Tetragonal SrGd2Se4 from first principles

The starting structure is Materials Project mp-34770.

Method
VASP relaxed the atoms and the lattice in PBE+U, with PBE PAW potentials (Se, Sr_sv, Gd), a 520 eV cutoff, Gaussian smearing of 0.05 eV, U = 6 eV on Gd f and 4×4×4 k-points along the computed cell's own vectors. The spins are collinear and spin–orbit coupling is left out, so no moment has an orbital part. An atom's moment is the part within a sphere round it, so the atoms' moments needn't add up to the cell's. In a test, a search of spin orders like the one below ended with antiparallel spins for three in four known antiferromagnets, and with parallel ones for seven in eight ferromagnets.

Computing times, on virtual CPUs of a shared Intel Xeon server
Method | k-points | Work | Runs | Total CPU time
PBE+U (VASP) | 4×4×4 | 1 cell of 14 atoms, relaxed | 7 | 14 h
A total includes any relaxation, mostly from another method's geometry, and further runs for band edges, spin states, other properties or references, whose cells and meshes can differ.

The PBE+U formation energy is against the pure elements, each relaxed by the same method. It includes the fitted corrections of Wang et al. (2021) that the Materials Project uses: −0.472 eV for each Se. In a test on known compounds, such values lay typically 0.05 eV per atom from measured enthalpies, and over 0.18 in one case of ten. It doesn't show whether the crystal is stable against other compounds.

Structure
The crystal is tetragonal (I-42d). Its 14-atom cell in JSON:
{"lattice_angstrom": [[-4.4873, 4.4873, 4.475], [4.4873, -4.4873, 4.475], [4.4873, 4.4873, -4.475]], "species": ["Se", "Se", "Se", "Se", "Se", "Se", "Se", "Se", "Sr", "Sr", "Gd", "Gd", "Gd", "Gd"], "fractional": [[0.1114, 0.364, 0.5993], [0.114, 0.3614, 0.0993], [0.6386, 0.7379, 0.7526], [0.636, 0.2353, 0.7474], [0.2621, 0.0147, 0.9007], [0.4879, 0.8886, 0.2526], [0.7647, 0.5121, 0.4007], [0.9853, 0.886, 0.2474], [0.25, 0.75, 0.5], [0.5, 0.5, 0.0], [0.375, 0.247, 0.372], [0.875, 0.003, 0.628], [0.753, 0.125, 0.128], [0.997, 0.625, 0.872]]}

Spin moments in μB, in the same order of atoms:
PBE+U: 0.00 0.00 0.00 0.00 0.00 0.00 0.00 0.00 0.00 0.00 6.88 6.88 −6.88 −6.88

Results
Property | Method and value
Net spin moment of the 14-atom cell | PBE+U gives 0.00 μB
Formation energy | PBE+U gives −2.162 eV/atom
Volume | PBE+U gives 25.75 Å³ per atom

In PBE+U the state given has antiparallel spins that cancel, and a gap at the computed k-points. Its spins started with sizes of 7 μB on Gd. The crystal was first relaxed from a start with parallel spins, and two other patterns of signs were then tried at that geometry. The lower lay 2 meV per atom of Gd below the first state, so it was relaxed in its turn and is the one given. The first had parallel spins, with a net moment of 28.00 μB for this cell. So small a difference leaves the true order open. The relaxation kept the symmetry of the atoms and their starting spins. Any distortions of under 0.02 Å were then averaged out.